Relaxed structures: ScZr4Cu

Films of ScZr4Cu with (110) faces were cut to different thicknesses. Each has the bulk's composition, and bare surfaces. Indices refer to the conventional cell of the ordered crystal (P4/mmm). The in-plane lattice was held at the bulk's, and all atoms relaxed.

ScZr4Cu (P4/mmm), relaxed in r2SCAN:
{"group": "P4/mmm", "cell": {"a": 3.208, "c": 12.521}, "sites": [["Cu", "1d", 0.5, 0.5, 0.5], ["Sc", "1a", 0, 0, 0], ["Zr", "2g", 0, 0, 0.3632], ["Zr", "2h", 0.5, 0.5, 0.1881]]}

ScZr4Cu (P4/mmm), relaxed in PBEsol:
{"group": "P4/mmm", "cell": {"a": 3.163, "c": 12.333}, "sites": [["Cu", "1d", 0.5, 0.5, 0.5], ["Sc", "1a", 0, 0, 0], ["Zr", "2g", 0, 0, 0.3621], ["Zr", "2h", 0.5, 0.5, 0.1858]]}

The (110) surface of ScZr4Cu (P4/mmm), 4.5 Å film, relaxed in r2SCAN:
12
Lattice="12.5213 0 0 0 4.5372 0 0 0 15.2343" pbc="T T F"
Zr 4.479 2.269 6.528
Zr 8.042 2.269 6.528
Sc 0 2.269 6.579
Zr 2.305 0 6.666
Zr 10.216 0 6.666
Cu 6.261 0 6.817
Cu 6.261 2.269 8.418
Zr 2.305 2.269 8.569
Zr 10.216 2.269 8.569
Sc 0 0 8.656
Zr 4.479 0 8.707
Zr 8.042 0 8.707

The (110) surface of ScZr4Cu (P4/mmm), 4.5 Å film, relaxed in PBEsol:
12
Lattice="12.3351 0 0 0 4.4731 0 0 0 15.2343" pbc="T T F"
Zr 4.397 2.237 6.526
Zr 7.938 2.237 6.526
Sc 0 2.237 6.568
Zr 2.267 0 6.673
Zr 10.068 0 6.673
Cu 6.168 0 6.816
Cu 6.168 2.237 8.418
Zr 2.267 2.237 8.561
Zr 10.068 2.237 8.561
Sc 0 0 8.666
Zr 4.397 0 8.708
Zr 7.938 0 8.708

The (110) surface of ScZr4Cu (P4/mmm), 6.7 Å film, relaxed in r2SCAN:
18
Lattice="12.5213 0 0 0 4.5372 0 0 0 17.4686" pbc="T T F"
Cu 6.261 0 6.53
Sc 0 2.269 6.549
Zr 4.648 2.269 6.499
Zr 7.873 2.269 6.499
Zr 2.393 0 6.712
Zr 10.128 0 6.712
Sc 0 0 8.734
Zr 4.613 0 8.734
Zr 7.908 0 8.734
Zr 2.335 2.269 8.734
Cu 6.261 2.269 8.734
Zr 10.186 2.269 8.734
Zr 2.393 0 10.757
Zr 10.128 0 10.757
Cu 6.261 0 10.939
Sc 0 2.269 10.919
Zr 4.648 2.269 10.97
Zr 7.873 2.269 10.97

The (110) surface of ScZr4Cu (P4/mmm), 6.7 Å film, relaxed in PBEsol:
18
Lattice="12.3351 0 0 0 4.4731 0 0 0 17.4686" pbc="T T F"
Zr 4.555 2.237 6.522
Zr 7.78 2.237 6.522
Cu 6.168 0 6.559
Sc 0 2.237 6.564
Zr 2.353 0 6.728
Zr 9.982 0 6.728
Sc 0 0 8.734
Zr 4.526 0 8.734
Zr 7.809 0 8.734
Zr 2.242 2.237 8.734
Cu 6.168 2.237 8.734
Zr 10.093 2.237 8.734
Zr 2.353 0 10.741
Zr 9.982 0 10.741
Cu 6.168 0 10.909
Sc 0 2.237 10.905
Zr 4.555 2.237 10.947
Zr 7.78 2.237 10.947

The (110) surface of ScZr4Cu (P4/mmm), 8.9 Å film, relaxed in r2SCAN:
24
Lattice="12.5213 0 0 0 4.5372 0 0 0 19.7029" pbc="T T F"
Sc 0 2.269 6.346
Zr 4.611 2.269 6.523
Zr 7.91 2.269 6.523
Zr 2.37 0 6.56
Zr 10.151 0 6.56
Cu 6.261 0 6.693
Sc 0 0 8.486
Zr 2.299 2.269 8.574
Zr 10.222 2.269 8.574
Zr 4.478 0 8.736
Zr 8.044 0 8.736
Cu 6.261 2.269 8.673
Cu 6.261 0 11.03
Zr 4.478 2.269 10.967
Zr 8.044 2.269 10.967
Zr 2.299 0 11.129
Zr 10.222 0 11.129
Sc 0 2.269 11.217
Cu 6.261 2.269 13.01
Zr 2.37 2.269 13.143
Zr 10.151 2.269 13.143
Zr 4.611 0 13.18
Zr 7.91 0 13.18
Sc 0 0 13.357

The (110) surface of ScZr4Cu (P4/mmm), 8.9 Å film, relaxed in PBEsol:
24
Lattice="12.3351 0 0 0 4.4731 0 0 0 19.7029" pbc="T T F"
Sc 0 2.237 6.389
Zr 4.522 2.237 6.54
Zr 7.813 2.237 6.54
Zr 2.332 0 6.611
Zr 10.003 0 6.611
Cu 6.168 0 6.708
Sc 0 0 8.526
Zr 2.256 2.237 8.604
Zr 10.079 2.237 8.604
Zr 4.415 0 8.747
Zr 7.92 0 8.747
Cu 6.168 2.237 8.7
Cu 6.168 0 11.003
Zr 4.415 2.237 10.956
Zr 7.92 2.237 10.956
Zr 2.256 0 11.099
Zr 10.079 0 11.099
Sc 0 2.237 11.177
Cu 6.168 2.237 12.995
Zr 2.332 2.237 13.092
Zr 10.003 2.237 13.092
Zr 4.522 0 13.163
Zr 7.813 0 13.163
Sc 0 0 13.313
